Monoclinic MoWPt4NiSi5 from first principles

MoWPt4NiSi5 was derived from Mo2Pt4NiSi5 (Pm; itself made from MoPt2Si3 by substitution) by replacing 50% of the Mo by W in an ordered pattern.

How was it computed?
We optimised the atoms and lattice with plane-wave r2SCAN in VASP, keeping the symmetry. For comparison we relaxed it with PBEsol (VASP).

Computing times, on virtual CPUs of a shared Intel Xeon server
Method | k-points | One run
r2SCAN (VASP) | 5×9×3 | not given
r2SCAN (GPAW) | 5×9×3 | 3.8 min on 8 CPUs
PBEsol (VASP) | 5×9×3 | not given
LAK (VASP) | 5×9×3 | not given
One run is the wall time to compute the 12-atom cell from scratch, at fixed geometry with those k-points, plus any analysis of its bands, orbitals and charges, which differs between methods.

The properties listed below are for a state with no moment on Ni. The density of states is a broadened average over interpolated bands, and can be 20% or more from the value at the Fermi level itself.

Where are the atoms?
data_MoWPt4NiSi5
_symmetry_space_group_name_H-M 'Pm'
_symmetry_Int_Tables_number 6
_cell_length_a 5.494
_cell_length_b 3.417
_cell_length_c 9.381
_cell_angle_alpha 90
_cell_angle_beta 91.82
_cell_angle_gamma 90
loop_
_atom_site_label
_atom_site_fract_x
_atom_site_fract_y
_atom_site_fract_z
Si1 0.1879 0.5 0.44
Si2 0.3322 0 0.1234
Si3 0.6706 0.5 0.5702
Si4 0.6817 0.5 0.2177
Si5 0.8737 0 0.8631
Ni1 0.1557 0.5 0.7844
W1 0.0051 0 0.597
Mo1 0.5102 0 0.3913
Pt1 0.0031 0 0.2881
Pt2 0.9885 0.5 0.0359
Pt3 0.5001 0 0.7137
Pt4 0.494 0.5 0.9753

What does the calculation predict?
Property | Method and value
Formation energy (eV/atom) | r2SCAN gives −0.447, PBEsol gives −0.498
Volume per atom (Å³) | r2SCAN gives 14.66, PBEsol gives 14.45
Density of states within 0.4 eV of E_F (states/eV per atom) | r2SCAN gives 0.40, PBEsol gives 0.44

It has no band gap in r2SCAN.

What is known of its stability?
At 0 K, the machine-learned potential SevenNet-l3i5 finds it unstable, with imaginary vibration in a supercell of 48 atoms (down to 78i cm⁻¹). Its r2SCAN energy of mixing from Mo2Pt4NiSi5 and W2Pt4NiSi5 in the Pm structure is −4 meV/atom.